Tetragonal Ti4MoPd from first principles

The starting structure is a calculated one from the Alexandria database (agm005932568).

Structure relaxed by r2SCAN in a DFT program. Relaxed separately: PBEsol.

Computing times, on virtual CPUs of a shared Intel Xeon server
Method | k-points | One run
r2SCAN | 12×12×4 | 85 s on 1 CPU
PBEsol | 12×12×4 | 53 s on 1 CPU
r2SCAN+SOC | 12×12×4 | 3.5 min on 1 CPU
HSE06 | 10×10×3 | 82 s on 4 CPUs
One run is the wall time to compute the 6-atom cell from scratch, at fixed geometry with those k-points, plus any analysis of its bands, orbitals and charges, which differs between methods.

The plasma energy is the unscreened one, from the bands' slopes on the Fermi surface, which was sampled on a fine grid of its own, and not on the k-mesh. It is not the plasmon's energy, which is shifted by transitions between bands. Among metals that have been measured, Drude fits to optical data mostly come within 10% of such values for simple and noble metals. They are up to about 40% lower for transition metals and their compounds, and lower still for strongly correlated ones. The mean over directions is a root mean square, and can be far from the value in any one direction: here the values in the basal plane and along c differ by a factor of up to 1.7. The product ρλ of resistivity and mean free path follows from the Fermi surface alone, which was sampled on a fine grid of its own, and not on the k-mesh. It assumes one mean free path λ for all electrons, and gives neither ρ nor λ by itself. The smaller it is, the less resistivity a thin film's or wire's surfaces add. As a guide to real films it is rough: among metals that have been measured, fits to resistivity against thickness match it for some, and are larger for most, at times tenfold. The mean over directions is a harmonic one, and can be far from the value in any one direction: here the values in the basal plane and along c differ by a factor of up to 2.7.

The crystal is tetragonal (P4/mmm). Its primitive cell in fractional coordinates:
a, b, c = 3.167, 3.167, 9.574 Å; α, β, γ = 90°, 90°, 90°
Ti 0 0 0.3351
Ti 0 0 0.6649
Ti 0.5 0.5 0.1566
Ti 0.5 0.5 0.8434
Mo 0 0 0
Pd 0.5 0.5 0.5

Property | Method and value
Formation energy (eV/atom) | r2SCAN gives −0.240, PBEsol gives −0.259
Volume per atom (Å³) | r2SCAN gives 16.00, PBEsol gives 15.57
Drude plasma energy (mean over directions), in eV | r2SCAN gives 4.09, PBEsol gives 4.13
Resistivity times mean free path, ρλ (mean over directions), in 10⁻¹⁶ Ω m² | r2SCAN gives 9.50, PBEsol gives 9.17

It has no band gap in r2SCAN, and the states at the Fermi level are mainly Ti d. It has none in HSE06 either.

At 0 K, PBEsol finds it unstable against strain.